LaTiCu2Ni2 (P-3m1)

This crystal was built from LaScCu4 (P6/mmm) by replacing 50% of the Cu by Ni in an ordered pattern, then replacing Sc by Ti.

Method
We optimised the atoms and lattice with plane-wave r2SCAN in VASP, keeping the symmetry. We then ran the hybrid HSE06 (VASP) on the result. For comparison we relaxed it with PBEsol (VASP) and the machine-learned potential PET-OMat-S.

Computing times, on virtual CPUs of a shared Intel Xeon server
Method | k-points | One run
r2SCAN (VASP) | 10×10×6 | not given
r2SCAN (GPAW) | 10×10×6 | 2.4 min on 8 CPUs
PBEsol (VASP) | 10×10×6 | not given
OFR2 (VASP) | 10×10×6 | not given
HSE06 (VASP) | 8×8×6 | not given
PET-OMat-S | n/a | under 1 s on 1 CPU
One run is the wall time to compute the 6-atom cell from scratch, at fixed geometry with those k-points, plus any analysis of its bands, orbitals and charges, which differs between methods. HSE06 (VASP) takes its exact exchange from every second k-point along each axis.

The properties listed below are for a state with no moment on Ni. HSE06 tends to make a metal's bands too wide and its moments too large, so a GGA is often nearer to measurement. The density of states is a broadened average over interpolated bands, and can be 20% or more from the value at the Fermi level itself.

Structure
The crystal is trigonal (P-3m1). Its primitive cell in POSCAR format:
LaTiCu2Ni2
1.0
4.0832 0 0
-2.0416 3.5362 0
0 0 6.874
Ti Ni Cu La
1 2 2 1
Direct
0 0 0.5
0.3333 0.6667 0.3441
0.6667 0.3333 0.6559
0.6667 0.3333 0.2962
0.3333 0.6667 0.7038
0 0 0

Stability
At 0 K, PET-OMat-S finds no imaginary vibration in a supercell of 48 atoms.

Properties
Method | Formation energy (eV/atom) | Volume per atom (Å³) | Bulk modulus (GPa) | Density of states at E_F (states/eV per atom)
r2SCAN | −0.192 | 16.54 | n/a | 0.64
HSE06 | n/a | n/a | n/a | 0.44
PBEsol | −0.186 | 16.11 | n/a | 0.73
PET-OMat-S | −0.211 | 16.61 | 94 | n/a

It has no band gap in r2SCAN. It has none in HSE06 either.